Relaxed structures: TaNb2O6

Films of TaNb2O6 with (001) faces were cut to different thicknesses. Each has the bulk's composition, and bare surfaces. The in-plane lattice was held at the bulk's, and all atoms relaxed.

TaNb2O6 (P42/mnm), relaxed in r2SCAN+D3(BJ):
{"group": "P4_2/mnm", "cell": {"a": 4.912, "c": 8.803}, "sites": [["Nb", "4e", 0, 0, 0.3491], ["O", "4f", 0.2203, 0.7797, 0.5], ["O", "8j", 0.202, 0.798, 0.1638], ["Ta", "2a", 0, 0, 0]]}

The (001) surface of TaNb2O6 (P42/mnm), 4.4 Å film, relaxed in r2SCAN:
9
Lattice="4.9223 0 0 0 4.9223 0 0 0 15.8712" pbc="T T F"
O 1.394 1.394 6.581
O 3.528 3.528 6.581
Nb 0 0 6.694
O 3.834 1.088 7.936
Ta 2.461 2.461 7.936
O 1.088 3.834 7.936
Nb 0 0 9.177
O 1.394 1.394 9.291
O 3.528 3.528 9.291

The (001) surface of TaNb2O6 (P42/mnm), 4.4 Å film, relaxed in PBEsol:
9
Lattice="4.9178 0 0 0 4.9178 0 0 0 15.8712" pbc="T T F"
O 1.387 1.387 6.583
O 3.531 3.531 6.583
Nb 0 0 6.686
O 3.84 1.078 7.936
Ta 2.459 2.459 7.936
O 1.078 3.84 7.936
Nb 0 0 9.185
O 1.387 1.387 9.288
O 3.531 3.531 9.288

The (001) surface of TaNb2O6 (P42/mnm), 4.4 Å film, relaxed in r2SCAN+D3(BJ):
9
Lattice="4.9119 0 0 0 4.9119 0 0 0 15.8712" pbc="T T F"
O 1.392 1.392 6.577
O 3.52 3.52 6.577
Nb 0 0 6.692
O 3.827 1.085 7.936
Ta 2.456 2.456 7.936
O 1.085 3.827 7.936
Nb 0 0 9.179
O 1.392 1.392 9.294
O 3.52 3.52 9.294

The (001) surface of TaNb2O6 (P42/mnm), 8.7 Å film, relaxed in r2SCAN+D3(BJ):
18
Lattice="4.9119 0 0 0 4.9119 0 0 0 20.2367" pbc="T T F"
O 1.388 1.388 6.475
O 3.524 3.524 6.475
Nb 0 0 6.81
Ta 2.456 2.456 7.682
O 3.813 1.099 7.992
O 1.099 3.813 7.992
O 1.491 1.491 9.317
O 3.421 3.421 9.317
Nb 0 0 9.382
O 3.947 0.965 10.919
Nb 2.456 2.456 10.855
O 0.965 3.947 10.919
O 1.357 1.357 12.245
O 3.555 3.555 12.245
Ta 0 0 12.555
Nb 2.456 2.456 13.426
O 3.844 1.068 13.762
O 1.068 3.844 13.762

The (001) surface of TaNb2O6 (P42/mnm), 13.1 Å film, relaxed in r2SCAN:
27
Lattice="4.9223 0 0 0 4.9223 0 0 0 24.6022" pbc="T T F"
O 1.398 1.398 6.468
O 3.524 3.524 6.468
Nb 0 0 6.751
Ta 2.461 2.461 7.703
O 3.825 1.098 7.933
O 1.098 3.825 7.933
Nb 0 0 9.274
O 1.495 1.495 9.312
O 3.428 3.428 9.312
O 3.927 0.995 10.872
Nb 2.461 2.461 10.929
O 0.995 3.927 10.872
Ta 0 0 12.301
O 1.379 1.379 12.301
O 3.543 3.543 12.301
O 3.927 0.995 13.731
Nb 2.461 2.461 13.673
O 0.995 3.927 13.731
Nb 0 0 15.328
O 1.495 1.495 15.291
O 3.428 3.428 15.291
O 3.825 1.098 16.67
O 1.098 3.825 16.67
Ta 2.461 2.461 16.899
Nb 0 0 17.851
O 1.398 1.398 18.134
O 3.524 3.524 18.134

The (001) surface of TaNb2O6 (P42/mnm), 13.1 Å film, relaxed in PBEsol:
27
Lattice="4.9178 0 0 0 4.9178 0 0 0 24.6022" pbc="T T F"
O 1.388 1.388 6.497
O 3.53 3.53 6.497
Nb 0 0 6.787
Ta 2.459 2.459 7.727
O 3.829 1.089 7.973
O 1.089 3.829 7.973
Nb 0 0 9.331
O 1.492 1.492 9.325
O 3.426 3.426 9.325
O 3.914 1.004 10.879
Nb 2.459 2.459 10.913
O 1.004 3.914 10.879
Ta 0 0 12.301
O 1.39 1.39 12.301
O 3.528 3.528 12.301
O 3.914 1.004 13.723
Nb 2.459 2.459 13.689
O 1.004 3.914 13.723
Nb 0 0 15.271
O 1.492 1.492 15.277
O 3.426 3.426 15.277
O 3.829 1.089 16.629
O 1.089 3.829 16.629
Ta 2.459 2.459 16.876
Nb 0 0 17.815
O 1.388 1.388 18.106
O 3.53 3.53 18.106

The (001) surface of TaNb2O6 (P42/mnm), 13.1 Å film, relaxed in r2SCAN+D3(BJ):
27
Lattice="4.9119 0 0 0 4.9119 0 0 0 24.6022" pbc="T T F"
O 1.395 1.395 6.469
O 3.517 3.517 6.469
Nb 0 0 6.756
Ta 2.456 2.456 7.709
O 3.817 1.095 7.942
O 1.095 3.817 7.942
Nb 0 0 9.281
O 1.491 1.491 9.316
O 3.421 3.421 9.316
O 3.918 0.994 10.873
Nb 2.456 2.456 10.931
O 0.994 3.918 10.873
Ta 0 0 12.301
O 1.376 1.376 12.301
O 3.536 3.536 12.301
O 3.918 0.994 13.729
Nb 2.456 2.456 13.672
O 0.994 3.918 13.729
Nb 0 0 15.322
O 1.491 1.491 15.286
O 3.421 3.421 15.286
O 3.817 1.095 16.66
O 1.095 3.817 16.66
Ta 2.456 2.456 16.893
Nb 0 0 17.846
O 1.395 1.395 18.133
O 3.517 3.517 18.133

The (001) surface of TaNb2O6 (P42/mnm), 17.5 Å film, relaxed in r2SCAN:
36
Lattice="4.9223 0 0 0 4.9223 0 0 0 28.9677" pbc="T T F"
O 1.394 1.394 6.451
O 3.529 3.529 6.451
Nb 0 0 6.752
Ta 2.461 2.461 7.675
O 3.824 1.098 7.933
O 1.098 3.824 7.933
Nb 0 0 9.299
O 1.499 1.499 9.29
O 3.424 3.424 9.29
O 3.941 0.981 10.866
Nb 2.461 2.461 10.888
O 0.981 3.941 10.866
O 1.376 1.376 12.213
O 3.546 3.546 12.213
Ta 0 0 12.379
Nb 2.461 2.461 13.588
O 3.906 1.016 13.753
O 1.016 3.906 13.753
O 1.445 1.445 15.214
O 3.478 3.478 15.214
Nb 0 0 15.38
Ta 2.461 2.461 16.589
O 3.837 1.085 16.755
O 1.085 3.837 16.755
Nb 0 0 18.08
O 1.48 1.48 18.102
O 3.443 3.443 18.102
O 3.96 0.962 19.678
Nb 2.461 2.461 19.669
O 0.962 3.96 19.678
O 1.363 1.363 21.035
O 3.559 3.559 21.035
Ta 0 0 21.293
Nb 2.461 2.461 22.216
O 3.855 1.067 22.517
O 1.067 3.855 22.517

The (001) surface of TaNb2O6 (P42/mnm), 17.5 Å film, relaxed in PBEsol:
36
Lattice="4.9178 0 0 0 4.9178 0 0 0 28.9677" pbc="T T F"
O 1.384 1.384 6.504
O 3.534 3.534 6.504
Nb 0 0 6.816
Ta 2.459 2.459 7.719
O 3.827 1.091 8.003
O 1.091 3.827 8.003
O 1.496 1.496 9.331
O 3.422 3.422 9.331
Nb 0 0 9.376
O 3.929 0.989 10.904
Nb 2.459 2.459 10.907
O 0.989 3.929 10.904
O 1.382 1.382 12.225
O 3.536 3.536 12.225
Ta 0 0 12.428
Nb 2.459 2.459 13.632
O 3.885 1.033 13.782
O 1.033 3.885 13.782
O 1.426 1.426 15.186
O 3.492 3.492 15.186
Nb 0 0 15.336
Ta 2.459 2.459 16.54
O 3.841 1.077 16.743
O 1.077 3.841 16.743
Nb 0 0 18.06
O 1.47 1.47 18.063
O 3.448 3.448 18.063
O 3.955 0.963 19.636
Nb 2.459 2.459 19.591
O 0.963 3.955 19.636
O 1.368 1.368 20.965
O 3.55 3.55 20.965
Ta 0 0 21.248
Nb 2.459 2.459 22.152
O 3.843 1.075 22.464
O 1.075 3.843 22.464

The (001) surface of TaNb2O6 (P42/mnm), 17.5 Å film, relaxed in r2SCAN+D3(BJ):
36
Lattice="4.9119 0 0 0 4.9119 0 0 0 28.9677" pbc="T T F"
O 1.391 1.391 6.457
O 3.521 3.521 6.457
Nb 0 0 6.764
Ta 2.456 2.456 7.684
O 3.816 1.096 7.949
O 1.096 3.816 7.949
Nb 0 0 9.312
O 1.495 1.495 9.297
O 3.417 3.417 9.297
O 3.932 0.98 10.874
Nb 2.456 2.456 10.893
O 0.98 3.932 10.874
O 1.373 1.373 12.214
O 3.539 3.539 12.214
Ta 0 0 12.388
Nb 2.456 2.456 13.59
O 3.896 1.016 13.76
O 1.016 3.896 13.76
O 1.44 1.44 15.208
O 3.472 3.472 15.208
Nb 0 0 15.378
Ta 2.456 2.456 16.579
O 3.829 1.083 16.754
O 1.083 3.829 16.754
Nb 0 0 18.075
O 1.476 1.476 18.093
O 3.436 3.436 18.093
O 3.95 0.961 19.671
Nb 2.456 2.456 19.656
O 0.961 3.95 19.671
O 1.36 1.36 21.019
O 3.552 3.552 21.019
Ta 0 0 21.284
Nb 2.456 2.456 22.204
O 3.847 1.065 22.511
O 1.065 3.847 22.511
